Relaxed structures: BaSrPdO3

Hydrostatic pressure was applied to BaSrPdO3. The atoms and the lattice relaxed at each pressure.

BaSrPdO3 (Imm2), at 3 GPa, relaxed in PBEsol (VASP):
{"group": "Imm2", "cell": {"a": 3.648, "b": 3.99, "c": 12.896}, "sites": [["Ba", "2b", 0, 0.5, 0.3525], ["O", "2a", 0, 0, 0.0141], ["O", "2b", 0, 0.5, 0.1536], ["O", "2b", 0, 0.5, 0.8372], ["Pd", "2b", 0, 0.5, 0.997], ["Sr", "2b", 0, 0.5, 0.6456]]}

BaSrPdO3 (Imm2), at 6 GPa, relaxed in PBEsol (VASP):
{"group": "Imm2", "cell": {"a": 3.598, "b": 3.969, "c": 12.818}, "sites": [["Ba", "2b", 0, 0.5, 0.3524], ["O", "2a", 0, 0, 0.0141], ["O", "2b", 0, 0.5, 0.1539], ["O", "2b", 0, 0.5, 0.8368], ["Pd", "2b", 0, 0.5, 0.9969], ["Sr", "2b", 0, 0.5, 0.646]]}

BaSrPdO3 (Imm2), at 12 GPa, relaxed in PBEsol (VASP):
{"group": "Imm2", "cell": {"a": 3.511, "b": 3.935, "c": 12.689}, "sites": [["Ba", "2b", 0, 0.5, 0.3522], ["O", "2a", 0, 0, 0.0139], ["O", "2b", 0, 0.5, 0.1543], ["O", "2b", 0, 0.5, 0.8361], ["Pd", "2b", 0, 0.5, 0.9968], ["Sr", "2b", 0, 0.5, 0.6467]]}
